Computed properties of Cd2Zn2SnGe3O12 (R3)

Cd2Zn2SnGe3O12 was modelled from CdZnSn2O6 (R3; itself made from CdSnO3 by substitution) by replacing 75% of the Sn by Ge in an ordered pattern.

VASP relaxed the cell in PBEsol, with PBE PAW potentials (O, Zn, Ge_d, Cd, Sn_d), a 520 eV cutoff, Gaussian smearing of 0.02 eV. That geometry also served for the hybrid HSE06 (VASP).

Computing times, on virtual CPUs of a shared server
Method | k-points | One run
PBEsol (VASP) | 4×4×4 | 3.5 min on 2 CPUs
SCAN (VASP) | 4×4×4 | 7.2 min on 4 CPUs
HSE06 (VASP) | 2×2×2 | 8.9 min on 4 CPUs
One run is the wall time to compute the 20-atom cell from scratch, at fixed geometry with those k-points, plus any analysis of its bands, orbitals and charges, which differs between methods.

The crystal is trigonal (R3). Its primitive cell in extended XYZ format, in Å:
20
Lattice="-5.1616 0 0 2.5808 -4.47 0 -2.5808 1.49 9.5748" pbc="T T T"
O -3.118 -2.985 3.525
O -3.104 -0.062 8.246
O -4.108 -1.514 1.294
O -1.602 -2.887 6.133
O -1.838 -0.156 1.294
O -4.28 -1.639 6.133
O -1.017 -1.208 3.525
O -3.556 -2.658 8.246
O -3.607 -0.277 3.525
O -1.082 -1.751 8.246
O -1.797 -2.8 1.294
O -1.861 0.056 6.133
Zn 0 -2.98 0.444
Zn -5.162 0 5.342
Cd 0 -2.98 4.269
Cd -5.162 0 9.017
Ge 0 -2.98 7.304
Ge -2.581 -1.49 2.558
Ge -2.581 -1.49 7.039
Sn -5.162 0 2.179

Property | Method and value
Band gap (eV) | PBEsol gives 1.63, HSE06 gives 3.45
Formation energy (eV/atom) | PBEsol gives −1.579
Volume per atom (Å³) | PBEsol gives 11.05

In PBEsol the gap is indirect; the valence edge is mainly O p; the conduction edge is mainly O s and Ge s.

At 0 K, the machine-learned potential MACE-MPA-0 finds no imaginary vibration in a supercell of 80 atoms. Its PBEsol energy of mixing from CdZnSn2O6 and CdZnGe2O6 in the R3 structure is +12 meV/atom.